Relaxed structures: Nb2WMo

One point defect at a time was put into Nb2WMo: Mo-on-Nb antisite; Mo vacancy; C interstitial. The perfect cell has 32 atoms. Its lattice was held, and the atoms relaxed.

A neutral Mo-on-Nb antisite in Nb2WMo (P4/mmm), 32-atom cell, relaxed in r2SCAN:
{"group": "I4mm", "cell": {"a": 9.112, "c": 12.897}, "sites": [["Mo", "2a", 0, 0, 0.1244], ["Mo", "8d", 0, 0.2479, 0.2489], ["Mo", "8d", 0, 0.2506, 0.7503], ["Nb", "2a", 0, 0, 0.3738], ["Nb", "2a", 0, 0, 0.6253], ["Nb", "2a", 0, 0, 0.8743], ["Nb", "4b", 0, 0.5, 0.1258], ["Nb", "4b", 0, 0.5, 0.3747], ["Nb", "8c", 0.2498, 0.2498, 0.1257], ["Nb", "8c", 0.25, 0.25, 0.3745], ["W", "8d", 0, 0.2477, 0.0011], ["W", "8d", 0, 0.2506, 0.4997]]}

A neutral Mo-on-Nb antisite in Nb2WMo (P4/mmm), 32-atom cell, relaxed in PBEsol:
{"group": "I4mm", "cell": {"a": 9.049, "c": 12.805}, "sites": [["Mo", "2a", 0, 0, 0.1246], ["Mo", "8d", 0, 0.2481, 0.2491], ["Mo", "8d", 0, 0.2505, 0.7503], ["Nb", "2a", 0, 0, 0.3737], ["Nb", "2a", 0, 0, 0.6254], ["Nb", "2a", 0, 0, 0.8744], ["Nb", "4b", 0, 0.5, 0.1258], ["Nb", "4b", 0, 0.5, 0.3746], ["Nb", "8c", 0.2497, 0.2497, 0.1257], ["Nb", "8c", 0.25, 0.25, 0.3745], ["W", "8d", 0, 0.248, 0.001], ["W", "8d", 0, 0.2505, 0.4998]]}

A neutral Mo vacancy in Nb2WMo (P4/mmm), 32-atom cell, relaxed in r2SCAN:
{"group": "I4/mmm", "cell": {"a": 9.112, "c": 12.897}, "sites": [["Mo", "2b", 0, 0, 0.5], ["Mo", "4c", 0, 0.5, 0], ["Mo", "8h", 0.2491, 0.2491, 0.5], ["Nb", "16n", 0, 0.2458, 0.1228], ["Nb", "16n", 0, 0.2519, 0.3749], ["W", "4d", 0, 0.5, 0.25], ["W", "4e", 0, 0, 0.2516], ["W", "8f", 0.25, 0.25, 0.25]]}

A neutral Mo vacancy in Nb2WMo (P4/mmm), 32-atom cell, relaxed in PBEsol:
{"group": "I4/mmm", "cell": {"a": 9.049, "c": 12.805}, "sites": [["Mo", "2b", 0, 0, 0.5], ["Mo", "4c", 0, 0.5, 0], ["Mo", "8h", 0.2492, 0.2492, 0.5], ["Nb", "16n", 0, 0.2461, 0.1228], ["Nb", "16n", 0, 0.2518, 0.375], ["W", "4d", 0, 0.5, 0.25], ["W", "4e", 0, 0, 0.2515], ["W", "8f", 0.25, 0.25, 0.25]]}

A neutral C interstitial in Nb2WMo (P4/mmm), 32-atom cell, relaxed in r2SCAN:
{"group": "Fmmm", "cell": {"a": 12.887, "b": 12.887, "c": 12.897}, "sites": [["C", "4a", 0, 0, 0], ["Mo", "16k", 0.25, 0.1248, 0.25], ["Mo", "16m", 0, 0.1252, 0.2491], ["Nb", "16n", 0.1232, 0, 0.1236], ["Nb", "16n", 0.1264, 0, 0.3732], ["Nb", "32p", 0.1272, 0.2463, 0.3722], ["W", "8h", 0, 0.121, 0.5], ["W", "8h", 0, 0.1503, 0], ["W", "16o", 0.249, 0.1252, 0]]}

A neutral C interstitial in Nb2WMo (P4/mmm), 32-atom cell, relaxed in PBEsol:
{"group": "Fmmm", "cell": {"a": 12.797, "b": 12.797, "c": 12.805}, "sites": [["C", "4a", 0, 0, 0], ["Mo", "16k", 0.25, 0.1248, 0.25], ["Mo", "16m", 0, 0.1252, 0.2491], ["Nb", "16n", 0.1228, 0, 0.1234], ["Nb", "16n", 0.1265, 0, 0.373], ["Nb", "32p", 0.1273, 0.2462, 0.372], ["W", "8h", 0, 0.1207, 0.5], ["W", "8h", 0, 0.1511, 0], ["W", "16o", 0.2489, 0.1252, 0]]}
